Relaxed structures: Hf3Zr3O2

Biaxial strain was applied to Hf3Zr3O2 in the (001) plane. Positive strain is tensile. Indices refer to the conventional cell of the ordered crystal (C2). On the hexagonal axes of the simpler crystal in which Zr and Hf aren't told apart, (001) is of the type {0001}. The atoms and the rest of the lattice relaxed, so that the only stress is the imposed one.

Hf3Zr3O2 (C2), -2% biaxial strain in the (001) plane, relaxed in PBEsol (VASP):
{"group": "C2", "cell": {"a": 9.412, "b": 5.436, "c": 5.203, "beta": 90.63}, "sites": [["Hf", "2b", 0, 0.3376, 0.5], ["Hf", "4c", 0.168, 0.1695, 0.0021], ["O", "4c", 0.1667, 0.4964, 0.7527], ["Zr", "2a", 0, 0.6638, 0], ["Zr", "4c", 0.1687, 0.8334, 0.5026]]}

Hf3Zr3O2 (C2), -1% biaxial strain in the (001) plane, relaxed in PBEsol (VASP):
{"group": "C2", "cell": {"a": 9.508, "b": 5.492, "c": 5.158, "beta": 90.61}, "sites": [["Hf", "2b", 0, 0.3381, 0.5], ["Hf", "4c", 0.1683, 0.1698, 0.002], ["O", "4c", 0.1667, 0.4965, 0.7527], ["Zr", "2a", 0, 0.6632, 0], ["Zr", "4c", 0.1691, 0.833, 0.5025]]}

Hf3Zr3O2 (C2), +1% biaxial strain in the (001) plane, relaxed in PBEsol (VASP):
{"group": "C2", "cell": {"a": 9.7, "b": 5.603, "c": 5.079, "beta": 90.6}, "sites": [["Hf", "2b", 0, 0.3394, 0.5], ["Hf", "4c", 0.169, 0.1705, 0.0018], ["O", "4c", 0.1667, 0.4967, 0.7527], ["Zr", "2a", 0, 0.6616, 0], ["Zr", "4c", 0.1698, 0.8323, 0.5023]]}

Hf3Zr3O2 (C2), +2% biaxial strain in the (001) plane, relaxed in PBEsol (VASP) (doubtful):
{"group": "C2", "cell": {"a": 9.796, "b": 5.658, "c": 5.044, "beta": 90.6}, "sites": [["Hf", "2b", 0, 0.3401, 0.5], ["Hf", "4c", 0.1694, 0.171, 0.0017], ["O", "4c", 0.1666, 0.4968, 0.7527], ["Zr", "2a", 0, 0.6607, 0], ["Zr", "4c", 0.1702, 0.8318, 0.5022]]}

Hf3Zr3O2 (C2), +2% biaxial strain in the (001) plane, other dimensions held, relaxed in PBEsol (VASP):
{"group": "C2", "cell": {"a": 9.796, "b": 5.658, "c": 5.117, "beta": 90.61}, "sites": [["Hf", "2b", 0, 0.3405, 0.5], ["Hf", "4c", 0.1696, 0.1712, 0.0017], ["O", "4c", 0.1667, 0.4966, 0.7528], ["Zr", "2a", 0, 0.6604, 0], ["Zr", "4c", 0.1704, 0.8318, 0.5024]]}
